Crystal record: AgCu8 (C2/m)

AgCu8 was derived from AgCu8 (I4/mmm) by relaxing it anew from a structure of space group C2/m.

The geometry is from r2SCAN (VASP, 500 eV cutoff) under symmetry constraints. Values from the machine-learned potential PET-OMat-S follow a separate relaxation.

Computing times, on virtual CPUs of a shared Intel Xeon server
Method | k-points | One run
r2SCAN (VASP) | 9×9×6 | 4.2 min on 16 CPUs
MVS (VASP) | 9×9×6 | 8.1 min on 8 CPUs
PET-OMat-S | n/a | under 1 s on 1 CPU
One run is the wall time to compute the 9-atom cell from scratch, at fixed geometry with those k-points, plus any analysis of its bands, orbitals and charges, which differs between methods.

The density of states is a broadened average over interpolated bands, and can be 20% or more from the value at the Fermi level itself. A review of the runs doubts the density of states, as the k-mesh, or the interpolation on it, may be too coarse.

The crystal is monoclinic (C2/m). Its primitive cell in extended XYZ format, in Å:
9
Lattice="5.4895 -1.8181 0.0024 5.4895 1.8181 0.0024 -1.8166 0 5.4763" pbc="T T T"
Cu 0.04 0 3.613
Cu 9.123 0 1.868
Cu 1.865 0 1.857
Cu 7.297 0 3.624
Cu 3.591 0 0.002
Cu 5.572 0 5.479
Cu 3.669 0 3.592
Cu 5.493 0 1.889
Ag 0 0 0

Method | Formation energy (eV/atom) | Volume per atom (Å³) | Bulk modulus (GPa) | Density of states at E_F (states/eV per atom)
r2SCAN | 0.047 | 12.15 | n/a | 0.30
PET-OMat-S | 0.040 | 12.48 | 133 | n/a

It has no band gap in r2SCAN, and the states at the Fermi level are mainly Cu d and Cu p. The tight-binding model GFN1-xTB disagrees on the volume per atom, giving 14.48 Å³.

At 0 K, PET-OMat-S finds no imaginary vibration in a supercell of 72 atoms. In r2SCAN another structure, of space group I4/mmm, lies 5 meV/atom lower.